Relaxed structures: MnAlB

Biaxial strain was applied to MnAlB in the (001) plane. Positive strain is tensile. Indices refer to the conventional cell of the ordered crystal (C2/m). The atoms and the rest of the lattice relaxed, so that the only stress is the imposed one.

MnAlB (C2/m), relaxed in PBEsol:
{"group": "C2/m", "cell": {"a": 7.519, "b": 2.907, "c": 5.615, "beta": 91.54}, "sites": [["Al", "4i", 0.1426, 0, 0.6237], ["B", "4i", 0.0758, 0.5, 0.8927], ["Mn", "4i", 0.1462, 0, 0.1455]]}

MnAlB (C2/m), relaxed in HSE06:
{"group": "C2/m", "cell": {"a": 7.476, "b": 2.91, "c": 5.584, "beta": 91.69}, "sites": [["Al", "4i", 0.1427, 0, 0.6247], ["B", "4i", 0.0781, 0.5, 0.8949], ["Mn", "4i", 0.1474, 0, 0.1453]]}

MnAlB (C2/m), relaxed in HISS:
{"group": "C2/m", "cell": {"a": 7.434, "b": 2.903, "c": 5.539, "beta": 91.75}, "sites": [["Al", "4i", 0.1428, 0, 0.6253], ["B", "4i", 0.079, 0.5, 0.8956], ["Mn", "4i", 0.1478, 0, 0.145]]}

MnAlB (C2/m), +1.2% biaxial strain in the (001) plane, relaxed in r2SCAN:
{"group": "C2/m", "cell": {"a": 7.622, "b": 2.963, "c": 5.546, "beta": 91.5}, "sites": [["Al", "4i", 0.1429, 0, 0.6244], ["B", "4i", 0.0769, 0.5, 0.8934], ["Mn", "4i", 0.1463, 0, 0.145]]}

MnAlB (C2/m), +1.2% biaxial strain in the (001) plane, relaxed in PBEsol:
{"group": "C2/m", "cell": {"a": 7.609, "b": 2.941, "c": 5.558, "beta": 91.66}, "sites": [["Al", "4i", 0.1427, 0, 0.6235], ["B", "4i", 0.0761, 0.5, 0.893], ["Mn", "4i", 0.1463, 0, 0.1448]]}

MnAlB (C2/m), +1.2% biaxial strain in the (001) plane, relaxed in HSE06:
{"group": "C2/m", "cell": {"a": 7.566, "b": 2.945, "c": 5.53, "beta": 91.74}, "sites": [["Al", "4i", 0.1427, 0, 0.6246], ["B", "4i", 0.0788, 0.5, 0.8956], ["Mn", "4i", 0.1477, 0, 0.1448]]}

MnAlB (C2/m), +1.2% biaxial strain in the (001) plane, relaxed in HISS:
{"group": "C2/m", "cell": {"a": 7.524, "b": 2.938, "c": 5.487, "beta": 91.78}, "sites": [["Al", "4i", 0.1428, 0, 0.6253], ["B", "4i", 0.0797, 0.5, 0.8964], ["Mn", "4i", 0.148, 0, 0.1445]]}

MnAlB (C2/m), +2.4% biaxial strain in the (001) plane, relaxed in r2SCAN:
{"group": "C2/m", "cell": {"a": 7.712, "b": 2.998, "c": 5.494, "beta": 91.57}, "sites": [["Al", "4i", 0.1428, 0, 0.6244], ["B", "4i", 0.0775, 0.5, 0.8941], ["Mn", "4i", 0.1466, 0, 0.1442]]}

MnAlB (C2/m), +2.4% biaxial strain in the (001) plane, relaxed in PBEsol:
{"group": "C2/m", "cell": {"a": 7.699, "b": 2.976, "c": 5.503, "beta": 91.76}, "sites": [["Al", "4i", 0.1428, 0, 0.6235], ["B", "4i", 0.0765, 0.5, 0.8934], ["Mn", "4i", 0.1464, 0, 0.144]]}

MnAlB (C2/m), +2.4% biaxial strain in the (001) plane, relaxed in HSE06:
{"group": "C2/m", "cell": {"a": 7.655, "b": 2.98, "c": 5.48, "beta": 91.78}, "sites": [["Al", "4i", 0.1426, 0, 0.6246], ["B", "4i", 0.0796, 0.5, 0.8965], ["Mn", "4i", 0.1479, 0, 0.1442]]}

MnAlB (C2/m), +2.4% biaxial strain in the (001) plane, relaxed in HISS:
{"group": "C2/m", "cell": {"a": 7.613, "b": 2.973, "c": 5.439, "beta": 91.8}, "sites": [["Al", "4i", 0.1428, 0, 0.6253], ["B", "4i", 0.0805, 0.5, 0.8974], ["Mn", "4i", 0.1483, 0, 0.144]]}

MnAlB (C2/m), +3.6% biaxial strain in the (001) plane, relaxed in r2SCAN:
{"group": "C2/m", "cell": {"a": 7.802, "b": 3.033, "c": 5.445, "beta": 91.64}, "sites": [["Al", "4i", 0.1428, 0, 0.6246], ["B", "4i", 0.0782, 0.5, 0.895], ["Mn", "4i", 0.1468, 0, 0.1432]]}

MnAlB (C2/m), +3.6% biaxial strain in the (001) plane, relaxed in PBEsol:
{"group": "C2/m", "cell": {"a": 7.789, "b": 3.011, "c": 5.45, "beta": 91.87}, "sites": [["Al", "4i", 0.1428, 0, 0.6236], ["B", "4i", 0.077, 0.5, 0.894], ["Mn", "4i", 0.1466, 0, 0.1428]]}

MnAlB (C2/m), +3.6% biaxial strain in the (001) plane, relaxed in HSE06:
{"group": "C2/m", "cell": {"a": 7.745, "b": 3.015, "c": 5.433, "beta": 91.82}, "sites": [["Al", "4i", 0.1426, 0, 0.6247], ["B", "4i", 0.0804, 0.5, 0.8976], ["Mn", "4i", 0.1482, 0, 0.1436]]}

MnAlB (C2/m), +3.6% biaxial strain in the (001) plane, relaxed in HISS:
{"group": "C2/m", "cell": {"a": 7.702, "b": 3.008, "c": 5.394, "beta": 91.81}, "sites": [["Al", "4i", 0.1428, 0, 0.6255], ["B", "4i", 0.0814, 0.5, 0.8986], ["Mn", "4i", 0.1486, 0, 0.1433]]}

MnAlB (C2/m), +3.6% biaxial strain in the (001) plane, other dimensions held, relaxed in r2SCAN:
{"group": "C2/m", "cell": {"a": 7.802, "b": 3.033, "c": 5.601, "beta": 91.47}, "sites": [["Al", "4i", 0.1426, 0, 0.6271], ["B", "4i", 0.0786, 0.5, 0.897], ["Mn", "4i", 0.1468, 0, 0.1428]]}

MnAlB (C2/m), +3.6% biaxial strain in the (001) plane, other dimensions held, relaxed in PBEsol:
{"group": "C2/m", "cell": {"a": 7.789, "b": 3.011, "c": 5.615, "beta": 91.6}, "sites": [["Al", "4i", 0.1425, 0, 0.6264], ["B", "4i", 0.0777, 0.5, 0.8964], ["Mn", "4i", 0.1465, 0, 0.1425]]}

MnAlB (C2/m), +3.6% biaxial strain in the (001) plane, other dimensions held, relaxed in HSE06:
{"group": "C2/m", "cell": {"a": 7.745, "b": 3.015, "c": 5.584, "beta": 91.74}, "sites": [["Al", "4i", 0.1425, 0, 0.6273], ["B", "4i", 0.0807, 0.5, 0.8995], ["Mn", "4i", 0.1483, 0, 0.1428]]}

MnAlB (C2/m), +3.6% biaxial strain in the (001) plane, other dimensions held, relaxed in HISS:
{"group": "C2/m", "cell": {"a": 7.702, "b": 3.008, "c": 5.54, "beta": 91.8}, "sites": [["Al", "4i", 0.1426, 0, 0.6281], ["B", "4i", 0.0816, 0.5, 0.9005], ["Mn", "4i", 0.1488, 0, 0.1425]]}
